Relaxed structures: Rh3Sn

Films of Rh3Sn with (100) faces were cut to different thicknesses. Each has the bulk's composition, and bare surfaces. The in-plane lattice was held at the bulk's, and all atoms relaxed.

Rh3Sn (I4/mmm), relaxed in r2SCAN (VASP):
{"group": "I4/mmm", "cell": {"a": 3.994, "c": 7.604}, "sites": [["Rh", "2a", 0, 0, 0], ["Rh", "4d", 0, 0.5, 0.25], ["Sn", "2b", 0, 0, 0.5]]}

Rh3Sn (I4/mmm), relaxed in PBEsol (VASP):
{"group": "I4/mmm", "cell": {"a": 3.964, "c": 7.575}, "sites": [["Rh", "2a", 0, 0, 0], ["Rh", "4d", 0, 0.5, 0.25], ["Sn", "2b", 0, 0, 0.5]]}

The (100) surface of Rh3Sn (I4/mmm), 4.0 Å film, relaxed in r2SCAN (VASP):
8
Lattice="7.6038 0 0 0 3.9942 0 0 0 14.982" pbc="T T F"
Sn 0 1.997 6.288
Rh 1.993 0 6.63
Rh 5.611 0 6.63
Rh 3.802 1.997 6.697
Rh 0 0 8.285
Rh 1.809 1.997 8.352
Rh 5.795 1.997 8.352
Sn 3.802 0 8.694

The (100) surface of Rh3Sn (I4/mmm), 4.0 Å film, relaxed in PBEsol (VASP):
8
Lattice="7.5751 0 0 0 3.9642 0 0 0 14.982" pbc="T T F"
Sn 0 1.982 6.272
Rh 2.01 0 6.637
Rh 5.565 0 6.637
Rh 3.788 1.982 6.725
Rh 0 0 8.257
Rh 1.778 1.982 8.345
Rh 5.797 1.982 8.345
Sn 3.788 0 8.71

The (100) surface of Rh3Sn (I4/mmm), 5.9 Å film, relaxed in r2SCAN (VASP):
12
Lattice="7.6038 0 0 0 3.9942 0 0 0 16.9641" pbc="T T F"
Sn 0 1.997 6.291
Rh 1.866 0 6.622
Rh 5.737 0 6.622
Rh 3.802 1.997 6.69
Rh 0 0 8.482
Sn 3.802 0 8.482
Rh 1.768 1.997 8.482
Rh 5.835 1.997 8.482
Rh 1.866 0 10.342
Rh 5.737 0 10.342
Rh 3.802 1.997 10.274
Sn 0 1.997 10.673

The (100) surface of Rh3Sn (I4/mmm), 5.9 Å film, relaxed in PBEsol (VASP):
12
Lattice="7.5751 0 0 0 3.9642 0 0 0 16.9641" pbc="T T F"
Sn 0 1.982 6.304
Rh 1.87 0 6.634
Rh 5.705 0 6.634
Rh 3.788 1.982 6.698
Rh 0 0 8.482
Sn 3.788 0 8.482
Rh 1.764 1.982 8.482
Rh 5.811 1.982 8.482
Rh 1.87 0 10.33
Rh 5.705 0 10.33
Rh 3.788 1.982 10.266
Sn 0 1.982 10.66

The (100) surface of Rh3Sn (I4/mmm), 7.9 Å film, relaxed in r2SCAN (VASP):
16
Lattice="7.6038 0 0 0 3.9942 0 0 0 18.9461" pbc="T T F"
Sn 0 1.997 6.324
Rh 1.854 0 6.618
Rh 5.75 0 6.618
Rh 3.802 1.997 6.617
Rh 0 0 8.504
Sn 3.802 0 8.455
Rh 1.85 1.997 8.485
Rh 5.754 1.997 8.485
Rh 3.802 1.997 10.443
Rh 1.952 0 10.461
Rh 5.652 0 10.461
Sn 0 1.997 10.491
Rh 0 0 12.329
Rh 1.948 1.997 12.328
Rh 5.656 1.997 12.328
Sn 3.802 0 12.622

The (100) surface of Rh3Sn (I4/mmm), 7.9 Å film, relaxed in PBEsol (VASP):
16
Lattice="7.5751 0 0 0 3.9642 0 0 0 18.9461" pbc="T T F"
Sn 0 1.982 6.344
Rh 1.864 0 6.636
Rh 5.711 0 6.636
Rh 3.788 1.982 6.636
Rh 0 0 8.502
Sn 3.788 0 8.477
Rh 1.848 1.982 8.489
Rh 5.727 1.982 8.489
Rh 3.788 1.982 10.444
Rh 1.94 0 10.457
Rh 5.636 0 10.457
Sn 0 1.982 10.469
Rh 0 0 12.31
Rh 1.923 1.982 12.31
Rh 5.652 1.982 12.31
Sn 3.788 0 12.602
